Relaxed structures from a DFT study of W on Hf's site in HfO2 (P21/c)

They can include metastable forms and reference structures, such as a clean host or a free molecule. Learned potentials proposed many of the starting structures, and made any amorphous part.

A periodic cell (Hf23O48W, charge +2), relaxed in r2SCAN:
72
Lattice="5.9776 -5.1817 -5.2301 5.9776 5.1817 -5.2301 3.3847 0 10.4407" pbc="T T T"
O 8.505 0.883 -7.046
Hf 10.176 -0.251 -6.742
Hf 7.278 -2.783 -6.35
Hf 7.332 2.354 -6.326
O 9.007 -1.753 -5.997
O 10.832 1.276 -5.382
O 6.22 -1.258 -5.119
O 11.326 -1.257 -5.12
O 6.289 4.04 -4.993
O 7.989 -3.566 -4.357
O 8.048 1.726 -4.418
Hf 9.765 2.781 -4.175
Hf 9.814 -2.364 -4.12
Hf 6.874 0.212 -3.698
Hf 11.999 0.219 -3.723
O 8.577 -0.909 -3.427
O 5.391 -3.909 -2.824
O 10.422 1.324 -2.761
O 5.307 1.354 -2.715
O 5.759 -1.353 -2.505
O 10.921 -1.343 -2.516
O 5.845 3.908 -2.513
O 7.555 -4.363 -1.892
O 2.488 0.884 -1.783
O 7.616 0.856 -1.815
O 12.732 0.883 -1.834
Hf 14.429 -0.204 -1.561
Hf 4.208 -0.199 -1.523
Hf 9.339 -0.217 -1.544
Hf 6.438 -2.771 -1.086
Hf 6.462 2.372 -1.09
O 3.044 -1.713 -0.797
O 8.166 -1.744 -0.834
O 8.168 3.466 -0.83
O 4.859 1.26 -0.104
O 9.987 1.258 -0.139
O 5.364 -1.26 0.11
O 10.472 -1.255 0.096
O 7.194 -3.479 0.757
O 7.179 1.726 0.793
O 12.305 1.713 0.777
Hf 8.896 -2.368 1.069
Hf 8.904 2.8 1.08
W 0.906 0.243 1.515
Hf 6.007 0.22 1.517
Hf 11.125 0.214 1.498
O 7.714 -0.876 1.798
O 12.836 -0.89 1.827
O 2.466 -0.817 1.761
O 7.732 4.313 1.797
O 9.535 -3.831 2.498
O 4.409 1.329 2.5
O 9.565 1.326 2.476
O 4.827 -1.331 2.701
O 10.042 -1.332 2.71
O 10.029 3.846 2.756
O 6.739 0.87 3.408
Hf 3.366 -0.205 3.729
Hf 8.465 -0.198 3.68
Hf 5.563 -2.806 4.124
Hf 5.59 2.379 4.144
O 7.294 -1.722 4.402
O 7.351 3.453 4.431
O 9.168 -3.955 5.146
O 4.006 1.252 5.106
O 9.132 1.286 5.099
O 4.495 -1.252 5.345
O 6.314 1.735 6.04
Hf 8.007 -2.342 6.279
Hf 8.03 2.8 6.323
Hf 5.137 0.221 6.761
O 6.85 -0.855 7.026

A periodic cell (Hf23O48W, atomic moments summing to 1.9 μB), relaxed in r2SCAN:
72
Lattice="5.9776 -5.1817 -5.2301 5.9776 5.1817 -5.2301 3.3847 0 10.4407" pbc="T T T"
O 8.474 0.863 -7.028
Hf 10.196 -0.216 -6.756
Hf 7.313 -2.823 -6.298
Hf 7.304 2.379 -6.317
O 9.021 -1.735 -6.035
O 10.841 1.262 -5.347
O 6.219 -1.26 -5.107
O 11.332 -1.254 -5.124
O 6.253 3.93 -5.115
O 8.037 -3.464 -4.414
O 8.041 1.725 -4.422
Hf 9.749 2.816 -4.152
Hf 9.746 -2.384 -4.146
Hf 6.872 0.219 -3.705
Hf 11.982 0.213 -3.71
O 8.593 -0.858 -3.427
O 5.278 -3.859 -2.721
O 10.419 1.34 -2.74
O 5.306 1.351 -2.733
O 5.786 -1.335 -2.5
O 10.904 -1.336 -2.503
O 5.816 3.866 -2.515
O 7.593 -4.306 -1.878
O 2.506 0.866 -1.813
O 7.614 0.872 -1.811
O 12.736 0.877 -1.823
Hf 4.219 -0.212 -1.528
Hf 9.332 -0.216 -1.536
Hf 14.453 -0.219 -1.542
Hf 6.43 -2.797 -1.092
Hf 6.441 2.38 -1.093
O 3.058 -1.733 -0.818
O 8.161 -1.728 -0.817
O 8.157 3.476 -0.819
O 4.877 1.255 -0.123
O 9.982 1.257 -0.13
O 5.363 -1.256 0.114
O 10.468 -1.257 0.109
O 7.194 -3.482 0.774
O 7.186 1.723 0.794
O 12.289 1.724 0.795
Hf 8.9 -2.375 1.079
Hf 8.904 2.812 1.073
Hf 6.01 0.223 1.515
Hf 11.12 0.214 1.521
W 0.864 0.219 1.553
O 2.563 -0.85 1.776
O 7.718 -0.879 1.799
O 12.832 -0.875 1.805
O 7.723 4.306 1.803
O 9.548 -3.849 2.498
O 4.436 1.334 2.491
O 9.548 1.336 2.482
O 4.891 -1.329 2.718
O 10.035 -1.339 2.725
O 10.04 3.846 2.711
O 6.75 0.869 3.409
Hf 3.355 -0.207 3.681
Hf 8.472 -0.219 3.691
Hf 5.574 -2.809 4.134
Hf 5.582 2.376 4.135
O 7.299 -1.731 4.409
O 7.303 3.466 4.414
O 9.125 -3.955 5.149
O 4.001 1.255 5.098
O 9.119 1.259 5.095
O 4.495 -1.25 5.329
O 6.322 1.73 6.021
Hf 8.04 -2.379 6.307
Hf 8.05 2.833 6.301
Hf 5.152 0.221 6.74
O 6.866 -0.865 7.015

A periodic cell (Hf23O48W, charge -2), relaxed in r2SCAN:
72
Lattice="5.9776 -5.1817 -5.2301 5.9776 5.1817 -5.2301 3.3847 0 10.4407" pbc="T T T"
O 8.446 0.822 -6.999
Hf 10.236 -0.214 -6.77
Hf 7.344 -2.852 -6.282
Hf 7.303 2.384 -6.33
O 9.029 -1.724 -6.027
O 10.853 1.259 -5.3
O 6.329 3.879 -5.214
O 11.358 -1.251 -5.116
O 6.241 -1.248 -5.111
O 8.054 -3.426 -4.434
O 8.039 1.737 -4.416
Hf 9.722 -2.38 -4.161
Hf 4.721 -2.427 -4.132
Hf 9.731 2.848 -4.145
W 6.711 -4.932 -3.679
Hf 6.872 0.227 -3.715
Hf 11.979 0.226 -3.705
O 8.614 -0.829 -3.423
O 5.32 1.337 -2.742
O 10.422 1.359 -2.725
O 5.104 -3.813 -2.619
O 5.83 -1.315 -2.497
O 10.915 -1.313 -2.486
O 5.837 3.806 -2.502
O 7.549 -4.305 -1.85
O 2.538 0.86 -1.84
O 7.628 0.879 -1.809
O 12.752 0.902 -1.838
Hf 4.24 -0.223 -1.549
Hf 9.336 -0.207 -1.531
Hf 14.492 -0.204 -1.547
Hf 6.422 -2.81 -1.096
Hf 6.436 2.378 -1.1
O 3.087 -1.751 -0.838
O 8.164 -1.716 -0.814
O 8.157 3.484 -0.813
O 4.889 1.255 -0.132
O 9.984 1.271 -0.132
O 5.372 -1.246 0.113
O 10.469 -1.245 0.12
O 7.211 -3.478 0.782
O 7.203 1.718 0.792
O 12.294 1.713 0.79
Hf 8.912 -2.375 1.079
Hf 8.917 2.83 1.061
Hf 6.011 0.235 1.514
Hf 11.136 0.216 1.55
O 7.713 -0.882 1.801
O 2.571 -0.833 1.769
O 7.725 4.305 1.808
O 12.785 -0.904 1.851
O 9.588 -3.867 2.456
O 9.54 1.344 2.477
O 4.45 1.352 2.485
O 10.013 -1.352 2.728
O 4.903 -1.311 2.715
O 10.068 3.847 2.664
O 6.769 0.896 3.394
Hf 3.314 -0.19 3.633
Hf 8.482 -0.228 3.702
Hf 5.585 -2.798 4.139
Hf 5.602 2.389 4.143
O 7.282 -1.695 4.417
O 7.296 3.525 4.426
O 9.053 -3.869 5.045
O 9.122 1.25 5.089
O 4.014 1.273 5.074
O 4.501 -1.237 5.309
O 6.352 1.749 6.002
Hf 8.131 2.926 6.286
Hf 5.202 0.228 6.706
O 6.903 -0.871 7.001

A periodic cell (Hf23O48W, charge -2, atomic moments summing to 1.9 μB), relaxed in r2SCAN:
72
Lattice="5.9776 -5.1817 -5.2301 5.9776 5.1817 -5.2301 3.3847 0 10.4407" pbc="T T T"
O 8.407 0.823 -6.99
Hf 10.206 -0.211 -6.753
Hf 7.315 -2.839 -6.31
Hf 7.287 2.409 -6.305
O 9.03 -1.744 -6.05
O 10.837 1.261 -5.309
O 6.195 3.933 -5.186
O 6.256 -1.24 -5.127
O 11.357 -1.248 -5.127
O 8.092 -3.449 -4.461
O 8.018 1.779 -4.394
Hf 9.745 -2.379 -4.173
Hf 4.738 -2.429 -4.143
Hf 9.752 2.848 -4.144
Hf 6.871 0.226 -3.714
Hf 11.983 0.241 -3.722
O 8.614 -0.826 -3.452
W 6.869 -4.799 -3.417
O 5.308 1.362 -2.747
O 10.406 1.351 -2.725
O 5.032 -3.831 -2.631
O 5.8 -1.283 -2.519
O 10.908 -1.322 -2.509
O 5.81 3.843 -2.502
O 7.606 0.849 -1.804
O 2.518 0.861 -1.842
O 12.726 0.867 -1.831
O 7.61 -4.41 -1.563
Hf 14.482 -0.2 -1.552
Hf 4.227 -0.224 -1.547
Hf 9.338 -0.213 -1.543
Hf 6.425 -2.82 -1.157
Hf 6.443 2.382 -1.111
O 8.179 -1.741 -0.851
O 3.056 -1.734 -0.825
O 8.205 3.401 -0.849
O 4.895 1.26 -0.141
O 9.988 1.254 -0.125
O 5.367 -1.244 0.086
O 10.476 -1.248 0.104
O 7.168 -3.416 0.832
O 7.183 1.736 0.799
O 12.297 1.714 0.79
Hf 8.898 -2.38 1.057
Hf 8.906 2.815 1.061
Hf 6.01 0.222 1.501
Hf 11.127 0.224 1.533
O 12.824 -0.881 1.803
O 2.672 -0.788 1.789
O 7.743 -0.845 1.77
O 7.736 4.323 1.768
O 9.58 -3.864 2.432
O 4.447 1.344 2.486
O 9.536 1.349 2.476
O 10.021 -1.351 2.71
O 4.978 -1.341 2.709
O 10.061 3.847 2.675
O 6.758 0.879 3.395
Hf 3.387 -0.233 3.682
Hf 8.477 -0.222 3.685
Hf 5.6 -2.816 4.137
Hf 5.589 2.386 4.123
O 7.295 -1.702 4.404
O 7.276 3.496 4.393
O 9.046 -3.845 4.98
O 4.036 1.261 5.085
O 9.114 1.254 5.088
O 4.51 -1.251 5.313
O 6.351 1.735 5.997
Hf 8.085 2.875 6.278
Hf 5.193 0.223 6.712
O 6.892 -0.877 7

A periodic cell (Hf23O48W, charge -1, atomic moments summing to 1 μB), relaxed in r2SCAN:
72
Lattice="5.9776 -5.1817 -5.2301 5.9776 5.1817 -5.2301 3.3847 0 10.4407" pbc="T T T"
O 8.443 0.835 -7.004
Hf 10.219 -0.212 -6.76
Hf 7.332 -2.832 -6.297
Hf 7.301 2.382 -6.308
O 9.032 -1.739 -6.044
O 10.841 1.254 -5.311
O 6.239 -1.261 -5.107
O 11.349 -1.255 -5.121
O 6.243 3.919 -5.137
O 8.077 -3.449 -4.443
O 8.031 1.738 -4.407
Hf 9.741 -2.386 -4.16
Hf 9.741 2.834 -4.137
W 6.799 -4.917 -3.65
Hf 6.877 0.218 -3.705
Hf 11.978 0.218 -3.703
O 8.61 -0.844 -3.429
O 5.309 1.339 -2.737
O 10.421 1.348 -2.722
O 5.146 -3.834 -2.642
O 5.804 -1.321 -2.495
O 10.911 -1.328 -2.491
O 5.814 3.831 -2.508
O 7.565 -4.327 -1.84
O 2.516 0.855 -1.825
O 7.619 0.865 -1.805
O 12.746 0.879 -1.823
Hf 4.224 -0.225 -1.531
Hf 9.336 -0.219 -1.53
Hf 14.468 -0.221 -1.537
Hf 6.416 -2.812 -1.098
Hf 6.441 2.377 -1.099
O 3.065 -1.743 -0.819
O 8.164 -1.737 -0.823
O 8.16 3.47 -0.815
O 4.893 1.25 -0.131
O 9.987 1.255 -0.122
O 5.369 -1.258 0.114
O 10.469 -1.26 0.117
O 7.198 -3.482 0.782
O 7.194 1.718 0.797
O 12.3 1.712 0.798
Hf 8.902 -2.383 1.076
Hf 8.907 2.815 1.072
Hf 6.011 0.223 1.515
Hf 11.127 0.214 1.536
O 7.72 -0.882 1.797
O 12.828 -0.884 1.81
O 2.599 -0.831 1.777
O 7.725 4.302 1.806
O 9.564 -3.86 2.48
O 4.445 1.341 2.493
O 9.543 1.337 2.483
O 4.917 -1.325 2.726
O 10.029 -1.347 2.725
O 10.051 3.842 2.702
O 6.757 0.871 3.407
Hf 3.345 -0.212 3.66
Hf 8.476 -0.229 3.695
Hf 5.587 -2.812 4.144
Hf 5.585 2.375 4.137
O 7.305 -1.728 4.414
O 7.293 3.477 4.419
O 9.112 -3.935 5.108
O 9.118 1.248 5.095
O 4.007 1.252 5.09
O 4.5 -1.255 5.325
O 6.33 1.727 6.016
Hf 8.087 -2.411 6.316
Hf 8.07 2.845 6.302
Hf 5.172 0.212 6.731
O 6.884 -0.878 7.011

A periodic cell (Hf23O48W, charge +1, atomic moments summing to 1 μB), relaxed in r2SCAN:
72
Lattice="5.9776 -5.1817 -5.2301 5.9776 5.1817 -5.2301 3.3847 0 10.4407" pbc="T T T"
O 8.494 0.884 -7.046
Hf 10.186 -0.234 -6.752
Hf 7.288 -2.796 -6.338
Hf 7.316 2.371 -6.317
O 9.011 -1.741 -6.01
O 10.837 1.27 -5.367
O 6.216 -1.257 -5.116
O 11.325 -1.257 -5.115
O 6.298 3.973 -5.051
O 7.987 -3.515 -4.392
O 8.056 1.699 -4.432
Hf 9.75 2.796 -4.162
Hf 9.787 -2.369 -4.129
Hf 6.869 0.214 -3.703
Hf 11.995 0.218 -3.715
O 8.576 -0.901 -3.42
O 5.357 -3.887 -2.775
O 10.421 1.328 -2.752
O 5.308 1.353 -2.726
O 5.769 -1.347 -2.502
O 10.911 -1.344 -2.511
O 5.82 3.887 -2.505
O 7.574 -4.339 -1.881
O 2.497 0.879 -1.797
O 7.616 0.865 -1.815
O 12.737 0.878 -1.827
Hf 4.213 -0.205 -1.527
Hf 9.335 -0.218 -1.54
Hf 14.449 -0.211 -1.542
Hf 6.432 -2.784 -1.088
Hf 6.451 2.377 -1.093
O 3.052 -1.72 -0.806
O 8.163 -1.736 -0.825
O 8.16 3.469 -0.82
O 4.859 1.259 -0.112
O 9.985 1.258 -0.135
O 5.361 -1.257 0.113
O 10.47 -1.254 0.101
O 7.194 -3.478 0.767
O 7.179 1.726 0.794
O 12.298 1.718 0.781
Hf 8.897 -2.37 1.073
Hf 8.903 2.808 1.079
W 0.906 0.25 1.536
Hf 6.008 0.221 1.515
Hf 11.122 0.218 1.51
O 2.496 -0.87 1.78
O 7.714 -0.876 1.798
O 12.829 -0.883 1.817
O 7.729 4.311 1.803
O 9.543 -3.837 2.494
O 4.418 1.328 2.493
O 9.555 1.333 2.48
O 4.857 -1.332 2.708
O 10.036 -1.33 2.715
O 10.035 3.849 2.734
O 6.741 0.87 3.408
Hf 3.359 -0.211 3.703
Hf 8.466 -0.204 3.685
Hf 5.569 -2.808 4.126
Hf 5.589 2.378 4.145
O 7.296 -1.725 4.406
O 7.331 3.463 4.424
O 9.152 -3.95 5.142
O 4.004 1.254 5.099
O 9.124 1.275 5.097
O 4.494 -1.251 5.336
O 6.323 1.736 6.032
Hf 8.02 -2.362 6.29
Hf 8.053 2.831 6.314
Hf 5.147 0.225 6.747
O 6.856 -0.862 7.021

A periodic cell (Hf23O48W, charge -2, atomic moments summing to 1.9 μB), relaxed in r2SCAN:
72
Lattice="5.9776 -5.1817 -5.2301 5.9776 5.1817 -5.2301 3.3847 0 10.4407" pbc="T T T"
O 8.403 0.814 -6.97
Hf 10.194 -0.202 -6.724
Hf 7.318 -2.824 -6.289
Hf 7.279 2.412 -6.29
O 9.042 -1.747 -6.041
O 10.827 1.272 -5.283
O 6.158 3.84 -5.236
O 6.263 -1.26 -5.106
O 11.362 -1.235 -5.11
O 8.115 -3.411 -4.443
O 8.009 1.796 -4.367
Hf 4.728 -2.405 -4.115
Hf 9.775 -2.355 -4.144
Hf 9.733 2.877 -4.123
Hf 6.868 0.228 -3.696
Hf 11.989 0.263 -3.701
W 6.864 -4.621 -3.375
O 8.623 -0.804 -3.445
O 5.311 1.394 -2.725
O 10.407 1.365 -2.701
O 5.019 -3.818 -2.61
O 5.786 -1.257 -2.5
O 10.907 -1.31 -2.494
O 5.802 3.904 -2.492
O 7.595 0.847 -1.781
O 2.515 0.872 -1.821
O 12.736 0.872 -1.801
O 7.565 -4.485 -1.458
Hf 4.225 -0.208 -1.521
Hf 9.334 -0.202 -1.526
Hf 14.483 -0.22 -1.53
Hf 6.433 -2.818 -1.144
Hf 6.444 2.409 -1.106
O 8.231 3.367 -0.852
O 3.049 -1.724 -0.81
O 8.185 -1.749 -0.844
O 4.894 1.28 -0.121
O 9.99 1.257 -0.104
O 5.352 -1.225 0.104
O 10.468 -1.241 0.123
O 12.293 1.731 0.812
O 7.173 1.758 0.818
O 7.159 -3.386 0.873
Hf 8.894 -2.373 1.081
Hf 8.909 2.818 1.073
Hf 6.008 0.233 1.519
Hf 11.13 0.228 1.549
O 12.819 -0.873 1.815
O 7.746 -0.822 1.775
O 2.66 -0.732 1.806
O 7.742 4.335 1.779
O 9.563 -3.849 2.488
O 4.44 1.358 2.515
O 9.532 1.357 2.495
O 4.972 -1.331 2.724
O 10.022 -1.343 2.729
O 10.069 3.856 2.675
O 6.75 0.875 3.42
Hf 3.373 -0.226 3.705
Hf 8.476 -0.217 3.701
Hf 5.578 2.391 4.15
Hf 5.595 -2.809 4.151
O 7.32 -1.726 4.411
O 7.239 3.51 4.409
O 9.118 -3.921 5.1
O 9.109 1.22 5.112
O 4.021 1.268 5.122
O 4.517 -1.243 5.325
O 6.343 1.74 6.018
Hf 8.078 2.881 6.295
Hf 5.18 0.229 6.737
O 6.888 -0.858 7.014

A periodic cell (Hf23O48W, charge -2, atomic moments summing to 1.9 μB), relaxed in r2SCAN:
72
Lattice="5.9776 -5.1817 -5.2301 5.9776 5.1817 -5.2301 3.3847 0 10.4407" pbc="T T T"
O 8.434 0.813 -6.989
Hf 10.248 -0.235 -6.771
Hf 7.323 -2.86 -6.292
Hf 7.309 2.383 -6.3
O 9.034 -1.757 -6.031
O 10.855 1.237 -5.302
O 11.364 -1.271 -5.114
O 6.252 -1.242 -5.113
O 6.215 3.957 -5.145
O 8.057 -3.472 -4.425
O 8.031 1.747 -4.393
Hf 9.725 -2.406 -4.165
Hf 4.739 -2.446 -4.143
Hf 9.768 2.813 -4.133
Hf 6.88 0.207 -3.703
Hf 11.984 0.209 -3.709
W 6.861 -4.958 -3.439
O 8.614 -0.852 -3.426
O 5.303 1.305 -2.738
O 10.412 1.33 -2.716
O 5.079 -3.821 -2.622
O 5.823 -1.323 -2.499
O 10.91 -1.343 -2.493
O 5.836 3.747 -2.505
O 2.521 0.835 -1.825
O 7.619 0.842 -1.798
O 12.723 0.852 -1.825
O 7.654 -4.32 -1.653
Hf 4.233 -0.248 -1.541
Hf 9.345 -0.23 -1.527
Hf 14.484 -0.203 -1.54
Hf 6.425 -2.821 -1.107
Hf 6.44 2.344 -1.085
O 3.07 -1.757 -0.813
O 8.175 -1.732 -0.81
O 8.175 3.426 -0.816
O 4.893 1.229 -0.125
O 9.989 1.24 -0.114
O 5.382 -1.27 0.106
O 10.487 -1.266 0.119
O 7.183 -3.452 0.832
O 7.198 1.702 0.813
O 12.305 1.692 0.796
Hf 8.912 -2.397 1.075
Hf 8.908 2.8 1.079
Hf 6.014 0.201 1.522
Hf 11.136 0.206 1.548
O 7.744 -0.879 1.8
O 12.845 -0.896 1.809
O 2.68 -0.848 1.8
O 7.735 4.3 1.792
O 9.595 -3.891 2.426
O 4.459 1.323 2.492
O 9.548 1.326 2.486
O 4.979 -1.356 2.725
O 10.032 -1.371 2.724
O 10.062 3.826 2.699
O 6.773 0.87 3.405
Hf 3.38 -0.244 3.687
Hf 8.485 -0.241 3.7
Hf 5.602 -2.832 4.149
Hf 5.598 2.368 4.13
O 7.274 -1.693 4.425
O 7.297 3.473 4.407
O 9.004 -3.807 4.928
O 4.045 1.244 5.086
O 9.125 1.255 5.096
O 4.503 -1.272 5.328
O 6.356 1.713 6.01
Hf 8.086 2.837 6.286
Hf 5.197 0.197 6.721
O 6.895 -0.903 7.018

A periodic cell (Hf23O48W, charge -2), relaxed in r2SCAN:
72
Lattice="5.9776 -5.1817 -5.2301 5.9776 5.1817 -5.2301 3.3847 0 10.4407" pbc="T T T"
O 8.382 0.814 -6.963
Hf 10.221 -0.185 -6.748
Hf 7.337 -2.821 -6.26
Hf 7.288 2.399 -6.277
O 9.044 -1.737 -6.017
O 10.826 1.262 -5.289
O 6.252 -1.239 -5.107
O 11.366 -1.239 -5.099
O 6.18 3.925 -5.122
O 8.079 -3.42 -4.391
O 8.024 1.77 -4.386
Hf 9.749 -2.373 -4.132
Hf 9.741 2.863 -4.131
Hf 6.87 0.236 -3.692
Hf 11.98 0.238 -3.692
W 6.761 -4.777 -3.43
O 8.611 -0.815 -3.422
O 5.303 1.368 -2.717
O 10.425 1.365 -2.707
O 4.877 -3.738 -2.625
O 5.813 -1.276 -2.503
O 10.894 -1.32 -2.475
O 5.822 3.856 -2.498
O 7.843 -4.156 -1.829
O 2.522 0.875 -1.805
O 7.619 0.899 -1.8
O 12.759 0.899 -1.814
Hf 4.236 -0.222 -1.516
Hf 9.317 -0.216 -1.511
Hf 14.485 -0.206 -1.501
Hf 6.408 -2.892 -1.202
Hf 6.442 2.401 -1.087
O 3.043 -1.725 -0.808
O 8.14 -1.692 -0.8
O 8.158 3.513 -0.794
O 4.899 1.274 -0.122
O 9.967 1.265 -0.113
O 10.462 -1.25 0.131
O 5.342 -1.236 0.111
O 7.202 -3.513 0.758
O 7.206 1.727 0.795
O 12.272 1.716 0.789
Hf 8.882 -2.384 1.062
Hf 8.909 2.836 1.086
Hf 6.027 0.224 1.504
Hf 11.117 0.222 1.557
O 7.727 -0.88 1.806
O 12.811 -0.882 1.83
O 2.615 -0.806 1.816
O 7.722 4.298 1.842
O 9.555 -3.856 2.503
O 4.509 1.347 2.487
O 9.526 1.355 2.493
O 10.026 -1.352 2.732
O 4.964 -1.322 2.725
O 10.054 3.858 2.723
O 6.78 0.884 3.412
Hf 3.413 -0.215 3.669
Hf 8.487 -0.226 3.704
Hf 5.597 2.381 4.144
Hf 5.586 -2.815 4.155
O 7.299 -1.71 4.418
O 7.263 3.507 4.431
O 9.133 -3.904 5.15
O 4.039 1.263 5.116
O 9.106 1.251 5.115
O 4.515 -1.25 5.348
O 6.344 1.73 6.022
Hf 8.082 -2.391 6.317
Hf 8.07 2.869 6.31
Hf 5.176 0.234 6.756
O 6.876 -0.859 7.03

A periodic cell (Hf47O96W, charge +2), relaxed in r2SCAN:
144
Lattice="-4.249 10.3634 -5.2171 -4.249 -10.3634 -5.2171 -6.8419 0 10.4537" pbc="T T T"
W -7.6 0.247 -8.918
O -9.079 1.274 -8.034
O -8.633 -1.265 -7.718
O -6.92 0.827 -7.096
O -6.866 -4.306 -7.011
Hf -10.279 -0.236 -6.716
Hf -8.033 -2.797 -6.282
Hf -8.042 2.408 -6.275
O -6.317 -1.708 -6.028
O -6.317 3.449 -6.022
O -9.602 1.266 -5.362
O -4.439 -9.138 -5.286
O -4.496 -3.929 -5.329
O -4.511 1.255 -5.332
O -4.482 6.477 -5.321
O -9.127 -1.255 -5.093
O -7.294 -3.452 -4.408
O -7.28 1.704 -4.431
O -7.288 6.911 -4.391
Hf -5.608 -7.523 -4.142
Hf -10.695 -2.373 -4.109
Hf -5.576 -2.378 -4.118
Hf -5.58 2.819 -4.114
Hf -5.59 7.991 -4.101
Hf -8.483 -4.955 -3.682
Hf -3.359 -4.968 -3.685
Hf -8.465 0.213 -3.685
Hf -3.364 0.22 -3.685
Hf -8.479 5.402 -3.67
Hf -3.362 5.406 -3.678
O -6.76 -6.037 -3.408
O -11.879 -0.868 -3.389
O -6.746 -0.869 -3.404
O -6.758 4.316 -3.402
O -10.046 -3.843 -2.702
O -4.918 -3.849 -2.712
O -10.037 1.333 -2.724
O -4.922 1.344 -2.714
O -4.924 6.551 -2.699
O -4.472 -6.544 -2.482
O -9.555 -1.33 -2.481
O -4.432 -1.334 -2.477
O -9.563 3.849 -2.471
O -4.443 3.864 -2.481
O -7.731 -4.302 -1.792
O -2.611 -4.315 -1.794
O -12.851 0.884 -1.77
O -7.723 0.876 -1.801
O -2.612 0.881 -1.799
O -7.733 6.058 -1.787
Hf -6.022 -5.388 -1.508
Hf -11.122 -0.207 -1.515
Hf -6.01 -0.216 -1.509
Hf -6.019 4.971 -1.502
Hf -8.898 -2.797 -1.071
Hf -3.782 -2.803 -1.067
Hf -8.897 2.372 -1.077
Hf -3.804 2.383 -1.075
Hf -8.918 7.554 -1.066
O -7.194 -6.89 -0.783
O -12.302 -1.709 -0.776
O -7.184 -1.714 -0.786
O -2.015 -1.728 -0.78
O -7.191 3.466 -0.788
O -2.061 3.455 -0.803
O -7.194 8.647 -0.784
O -10.492 -3.902 -0.09
O -5.346 -3.921 -0.102
O -10.488 1.266 -0.097
O -5.356 1.259 -0.101
O -10.479 6.433 -0.097
O -5.36 6.442 -0.097
O -9.995 -6.425 0.129
O -4.867 -6.44 0.129
O -4.864 -1.256 0.134
O -9.994 -1.247 0.134
O -9.997 3.926 0.144
O -4.874 3.926 0.131
O -8.164 -8.647 0.821
O -8.16 -3.462 0.818
O -13.278 -3.436 0.84
O -8.17 1.722 0.82
O -3.035 1.711 0.807
O -8.165 6.91 0.824
O -13.333 1.612 0.895
Hf -6.45 -7.555 1.098
Hf -11.545 -2.402 1.076
Hf -6.445 -2.37 1.103
Hf -11.507 2.829 1.125
Hf -6.446 2.809 1.102
Hf -9.33 -4.96 1.539
Hf -9.336 0.221 1.536
Hf -4.228 0.22 1.542
Hf -9.328 5.409 1.539
O -7.632 -6.067 1.84
O -7.637 -0.877 1.829
O -2.504 -0.877 1.836
O -12.883 -0.811 1.784
O -12.752 4.27 1.844
O -7.619 4.316 1.824
O -10.902 -3.849 2.509
O -5.804 -3.849 2.513
O -10.942 1.329 2.509
O -5.792 1.333 2.512
O -10.906 6.507 2.513
O -10.425 -6.518 2.738
O -10.521 -1.329 2.723
O -5.315 -1.33 2.748
O -10.42 3.843 2.74
O -5.308 3.85 2.74
O -10.435 9.029 2.786
O -8.605 -4.323 3.441
O -8.621 0.862 3.433
O -3.456 0.894 3.417
O -8.593 6.059 3.436
Hf -11.993 -5.387 3.709
Hf -6.889 -5.405 3.717
Hf -11.978 -0.207 3.748
Hf -6.888 -0.215 3.716
Hf -11.984 4.977 3.721
Hf -6.87 4.965 3.708
Hf -9.79 -7.964 4.111
Hf -4.659 2.377 4.15
Hf -9.745 7.542 4.146
Hf -9.775 -2.812 4.154
Hf -9.767 2.379 4.158
O -8.068 -1.723 4.433
O -8.057 3.463 4.426
O -8.075 -6.928 4.479
O -6.232 1.259 5.123
O -10.847 -6.453 5.358
O -10.852 -1.251 5.356
O -5.756 -1.256 5.367
O -10.865 3.942 5.357
O -10.785 9.226 5.474
O -9.03 -3.472 6.043
O -9.041 1.729 6.043
Hf -7.315 -2.382 6.325
Hf -7.319 2.814 6.309
Hf -5.09 0.219 6.764
O -8.486 -0.868 7.045
O -8.485 4.326 7.037
O -6.671 1.345 7.74
Hf -7.76 -0.204 8.912
